Eu2PdIn8 (P4/mmm)

The starting structure is that of Nd2PdIn8 (P4/mmm), with Nd replaced by Eu.

VASP relaxed the atoms and the lattice in PBE+U, with PBE PAW potentials (Pd, In_d, Eu), a 520 eV cutoff, Gaussian smearing of 0.1 eV, U = 6 eV on Eu f and 4×4×2 k-points along the computed cell's own vectors. The spins are collinear and spin–orbit coupling is left out, so no moment has an orbital part. An atom's moment is the part within a sphere round it, so the atoms' moments needn't add up to the cell's. In a test, a search of spin orders like the one below ended with antiparallel spins for three in four known antiferromagnets, and with parallel ones for seven in eight ferromagnets.

Computing times, on virtual CPUs of a shared Intel Xeon server
Method | k-points | Work | Runs | Total CPU time
PBE+U (VASP) | 4×4×2 | 1 cell of 22 atoms, relaxed | 8 | 36 h
A total includes any relaxation, mostly from another method's geometry, and further runs for band edges, spin states, other properties or references, whose cells and meshes can differ.

The PBE+U formation energy is against the pure elements, each relaxed by the same method, and has no fitted corrections. In a test on known compounds, such values lay typically 0.05 eV per atom from measured enthalpies, and over 0.18 in one case of ten. It doesn't show whether the crystal is stable against other compounds.

The crystal is tetragonal (P4/mmm). Its 22-atom cell in POSCAR format:
Eu2PdIn8
1.0
-4.7756 -4.7756 0
-4.7756 4.7756 0
0 0 -12.5662
Pd In Eu
2 16 4
Direct
0.5 0 0
0 0.5 0
0.75 0.25 0.8778
0.75 0.75 0.8778
0 0 0.6934
0.75 0.25 0.5
0.75 0.75 0.5
0 0 0.3066
0.75 0.25 0.1222
0.75 0.75 0.1222
0.25 0.75 0.8778
0.25 0.25 0.8778
0.5 0.5 0.6934
0.25 0.75 0.5
0.25 0.25 0.5
0.5 0.5 0.3066
0.25 0.75 0.1222
0.25 0.25 0.1222
0.5 0 0.6936
0.5 0 0.3064
0 0.5 0.6936
0 0.5 0.3064

Spin moments in μB, in the same order of atoms:
PBE+U: 0.00 0.00 0.00 0.00 0.00 0.00 0.00 0.00 0.00 0.00 0.00 0.00 0.00 0.00 0.00 0.00 0.00 0.00 6.73 −6.73 −6.73 6.73

Property | Method and value
Net spin moment of the 22-atom cell | PBE+U gives 0.00 μB
Formation energy | PBE+U gives −0.388 eV/atom
Volume | PBE+U gives 26.05 Å³ per atom

In PBE+U the state given has antiparallel spins that cancel, and no gap or one of under 0.1 eV. Its spins started with sizes of 7 μB on Eu. The cell was doubled to hold this order. The crystal was first relaxed from a start with parallel spins, and two other patterns of signs were then tried at that geometry. The lower lay 5 meV per atom of Eu below the first state, so it was relaxed in its turn and is the one given. The first had parallel spins, with a net moment of 28.36 μB for this cell. So small a difference leaves the true order open. The relaxation kept the symmetry of the atoms and their starting spins. Any distortions of under 0.02 Å were then averaged out.